Relaxed structures: NbVC

One point defect at a time was put into NbVC: C vacancy (next to 4 Nb and 2 V); Nb-on-V antisite; V-on-Nb antisite. The perfect cell has 36 atoms. Its lattice was held, and the atoms relaxed.

A neutral C vacancy (next to 4 Nb and 2 V) in NbVC (C2/m), 36-atom cell, relaxed in r2SCAN:
{"group": "C2/m", "cell": {"a": 11.088, "b": 9.054, "c": 10.451, "beta": 120.04}, "sites": [["C", "2a", 0, 0, 0], ["C", "4g", 0, 0.3348, 0], ["C", "4h", 0, 0.3305, 0.5], ["C", "4i", 0.0007, 0.5, 0.749], ["C", "8j", 0.0013, 0.1665, 0.7505], ["Nb", "4i", 0.1283, 0.5, 0.487], ["Nb", "4i", 0.1302, 0.5, 0.9857], ["Nb", "8j", 0.1302, 0.1676, 0.9889], ["Nb", "8j", 0.1313, 0.165, 0.486], ["V", "4i", 0.1157, 0, 0.2313], ["V", "4i", 0.1293, 0, 0.7435], ["V", "8j", 0.1176, 0.3342, 0.2301], ["V", "8j", 0.118, 0.3298, 0.7284]]}

A neutral C vacancy (next to 4 Nb and 2 V) in NbVC (C2/m), 36-atom cell, relaxed in PBEsol:
{"group": "C2/m", "cell": {"a": 11.034, "b": 8.984, "c": 10.388, "beta": 120.28}, "sites": [["C", "2a", 0, 0, 0], ["C", "4g", 0, 0.335, 0], ["C", "4h", 0, 0.3299, 0.5], ["C", "4i", 0.0013, 0.5, 0.7493], ["C", "8j", 0.0013, 0.1662, 0.7502], ["Nb", "4i", 0.1277, 0.5, 0.4872], ["Nb", "4i", 0.1305, 0.5, 0.9863], ["Nb", "8j", 0.13, 0.1677, 0.9886], ["Nb", "8j", 0.1319, 0.1644, 0.4872], ["V", "4i", 0.1153, 0, 0.231], ["V", "4i", 0.1281, 0, 0.7424], ["V", "8j", 0.1166, 0.3337, 0.23], ["V", "8j", 0.1174, 0.3299, 0.7281]]}

A neutral Nb-on-V antisite in NbVC (C2/m), 36-atom cell, relaxed in r2SCAN:
36
Lattice="2.9628 -4.5272 4.6861 -2.9628 -4.5272 -4.6861 7.8131 4.5272 -4.5712" pbc="T T T"
C 3.632 -1.513 -6.946
V 1.815 -1.513 -5.929
Nb 4.348 -3.018 -5.608
Nb 4.322 -0.014 -5.584
C 2.452 -3.018 -4.633
Nb 0.57 -3.018 -3.671
Nb 5.892 -4.528 -3.596
Nb 5.892 -1.509 -3.596
Nb 5.884 1.509 -3.608
V 3.047 -4.534 -3.331
V 3.047 -1.502 -3.331
V 8.41 0.021 -3.278
V 8.41 2.997 -3.278
Nb 8.517 -3.018 -3.208
C 1.223 -4.523 -2.313
C 1.223 -1.514 -2.313
C 6.595 0.004 -2.26
C 6.552 -3.018 -2.227
V -0.614 -7.545 -1.299
V -0.597 -4.522 -1.295
V -0.597 -1.514 -1.295
V 4.76 -3.018 -1.227
V 4.778 0.004 -1.243
Nb 1.927 -6.035 -0.992
Nb 1.922 -3.018 -0.972
Nb 1.927 -0.001 -0.992
Nb 7.285 -1.495 -0.898
C -0.01 -6.007 -0.025
C -0.003 -3.018 -0.01
C -0.01 -0.03 -0.025
C 5.37 -4.527 0.061
C 5.37 -1.509 0.061
Nb 3.455 -4.54 1.035
Nb 3.455 -1.496 1.035
V 5.983 -3.018 1.349
C 4.168 -3.018 2.362

A neutral Nb-on-V antisite in NbVC (C2/m), 36-atom cell, relaxed in PBEsol:
36
Lattice="2.9405 -4.4921 4.6683 -2.9405 -4.4921 -4.6683 7.7401 4.4921 -4.5449" pbc="T T T"
C 3.594 -1.501 -6.913
V 1.798 -1.501 -5.898
Nb 4.31 -2.995 -5.584
Nb 4.283 -0.014 -5.559
C 2.428 -2.995 -4.612
Nb 0.559 -2.995 -3.652
Nb 5.834 -4.492 -3.572
Nb 5.834 -1.498 -3.572
Nb 5.826 1.497 -3.585
V 3.013 -4.499 -3.318
V 3.013 -1.49 -3.318
V 8.327 0.022 -3.262
V 8.327 2.973 -3.262
Nb 8.438 -2.995 -3.19
C 1.21 -4.488 -2.302
C 1.21 -1.502 -2.302
C 6.494 -2.995 -2.21
C 6.535 0.004 -2.244
V -0.606 -7.487 -1.289
V -0.589 -4.486 -1.289
V -0.589 -1.503 -1.289
V 4.72 -2.995 -1.212
V 4.739 0.004 -1.229
Nb 1.912 -5.989 -0.989
Nb 1.907 -2.995 -0.97
Nb 1.912 -0.001 -0.989
Nb 7.223 -1.483 -0.891
C -0.009 -5.961 -0.023
C -0.004 -2.995 -0.011
C -0.009 -0.029 -0.023
C 5.322 -4.492 0.066
C 5.322 -1.497 0.066
Nb 3.421 -4.506 1.036
Nb 3.421 -1.484 1.036
V 5.926 -2.995 1.344
C 4.131 -2.995 2.355

A neutral V-on-Nb antisite in NbVC (C2/m), 36-atom cell, relaxed in r2SCAN:
36
Lattice="2.9628 -4.5272 4.6861 -2.9628 -4.5272 -4.6861 7.8131 4.5272 -4.5712" pbc="T T T"
C 3.651 -1.478 -6.918
V 1.827 -1.505 -5.926
Nb 4.351 -2.994 -5.606
V 4.251 0 -5.639
C -2.958 -4.527 -4.677
C 2.468 0 -4.652
C 2.432 -3.015 -4.629
C 7.802 -1.516 -4.572
C 7.802 1.515 -4.572
Nb 0.511 -3.014 -3.653
Nb 5.898 -4.527 -3.592
Nb 5.88 -1.501 -3.607
Nb 5.88 1.501 -3.607
V 3.039 -4.527 -3.336
V 8.414 -3.029 -3.256
V 3.049 -1.495 -3.345
V 8.419 0 -3.278
V 8.414 3.029 -3.256
C 1.199 -4.527 -2.311
C 1.222 -1.508 -2.315
C 6.614 -3.049 -2.232
C 6.603 0 -2.248
V -0.599 -7.558 -1.292
V -0.661 -4.527 -1.299
V -0.599 -1.496 -1.292
V 4.79 -3.022 -1.24
V 4.791 0 -1.229
Nb 1.909 -6.034 -0.972
Nb 1.909 -3.021 -0.972
Nb 1.926 0 -0.972
Nb 7.314 -1.533 -0.92
C 5.395 -1.512 0.057
Nb 3.488 -4.527 1.022
Nb 3.473 -1.513 1.033
V 6.012 -3.032 1.341
C 4.185 -3.019 2.371

A neutral V-on-Nb antisite in NbVC (C2/m), 36-atom cell, relaxed in PBEsol:
36
Lattice="2.9405 -4.4921 4.6683 -2.9405 -4.4921 -4.6683 7.7401 4.4921 -4.5449" pbc="T T T"
C 3.611 -1.467 -6.887
V 1.81 -1.493 -5.895
Nb 4.312 -2.97 -5.579
V 4.209 0 -5.617
C -2.934 -4.492 -4.66
C 2.406 -2.991 -4.606
C 2.44 0 -4.63
C 7.729 -1.504 -4.546
C 7.729 1.504 -4.546
Nb 5.84 -4.492 -3.571
Nb 0.499 -2.99 -3.635
Nb 5.824 -1.49 -3.58
Nb 5.824 1.49 -3.58
V 3.003 -4.492 -3.323
V 3.014 -1.483 -3.332
V 8.339 0 -3.261
V 8.331 -3.005 -3.24
V 8.331 3.005 -3.24
C 1.185 -4.492 -2.3
C 1.21 -1.496 -2.305
C 6.552 -3.025 -2.219
C 6.546 0 -2.23
V -0.589 -7.501 -1.285
V -0.653 -4.492 -1.287
V -0.589 -1.483 -1.285
V 4.751 -2.999 -1.227
V 4.752 0 -1.215
Nb 1.894 -5.986 -0.969
Nb 1.894 -2.998 -0.969
Nb 1.912 0 -0.968
Nb 7.253 -1.522 -0.911
C 5.347 -1.501 0.062
Nb 3.456 -4.492 1.022
Nb 3.44 -1.502 1.034
V 5.954 -3.01 1.337
C 4.151 -2.996 2.363
